Magnetic moments of Hf4Co7Ge6 (Im-3m)

The starting structure is Materials Project mp-1105833.

Method
VASP relaxed the atoms and the lattice in PBE, with PBE PAW potentials (Co, Ge_d, Hf_pv), a 520 eV cutoff, Gaussian smearing of 0.1 eV and 5×5×5 k-points along the computed cell's own vectors. The spins are collinear and spin–orbit coupling is left out, so no moment has an orbital part. An atom's moment is the part within a sphere round it, so the atoms' moments needn't add up to the cell's.

Computing times, on virtual CPUs of a shared server
Method | k-points | Work | Runs | Total CPU time
PBE (VASP) | 5×5×5 | 1 cell of 17 atoms, relaxed | 4 | 1.7 h
A total includes any relaxation, mostly from another method's geometry, and further runs for band edges, spin states, other properties or references, whose cells and meshes can differ.

The PBE formation energy is against the pure elements, each relaxed by the same method, and has no fitted corrections. In a test on known compounds, such values lay typically 0.05 eV per atom from measured enthalpies, and over 0.18 in one case of ten. It doesn't show whether the crystal is stable against other compounds.

Structure
The crystal is cubic (Im-3m). Its 17-atom cell in JSON:
{"lattice_angstrom": [[-3.9196, 3.9196, 3.9196], [3.9196, -3.9196, 3.9196], [3.9196, 3.9196, -3.9196]], "species": ["Co", "Co", "Co", "Co", "Co", "Co", "Co", "Ge", "Ge", "Ge", "Ge", "Ge", "Ge", "Hf", "Hf", "Hf", "Hf"], "fractional": [[0.75, 0.25, 0.5], [0.75, 0.5, 0.25], [0.5, 0.25, 0.75], [0.25, 0.5, 0.75], [0.25, 0.75, 0.5], [0.5, 0.75, 0.25], [0.0, 0.0, 0.0], [0.6823, 0.6823, 0.0], [0.3177, 0.0, 0.3177], [0.0, 0.3177, 0.3177], [0.3177, 0.3177, 0.0], [0.6823, 0.0, 0.6823], [0.0, 0.6823, 0.6823], [0.0, 0.0, 0.5], [0.0, 0.5, 0.0], [0.5, 0.0, 0.0], [0.5, 0.5, 0.5]]}

Spin moments in μB, in the same order of atoms:
PBE: 0.00 0.00 0.00 0.00 0.00 0.00 0.00 0.00 0.00 0.00 0.00 0.00 0.00 0.00 0.00 0.00 0.00

Results
Property | Method and value
Net spin moment of the 17-atom cell | PBE gives 0.01 μB
Formation energy | PBE gives −0.587 eV/atom
Volume | PBE gives 14.17 Å³ per atom

In PBE the state given has no atom with a moment of 0.1 μB or more, and no gap or one of under 0.1 eV. Its spins started with sizes of 2.5 μB on Co. The crystal was first relaxed from a start with parallel spins, and two other patterns of signs were then tried at that geometry. Both ended with much the same moments as the first. An order that wasn't tried may lie lower. The relaxation kept the symmetry of the atoms and their starting spins. Any distortions of under 0.02 Å were then averaged out.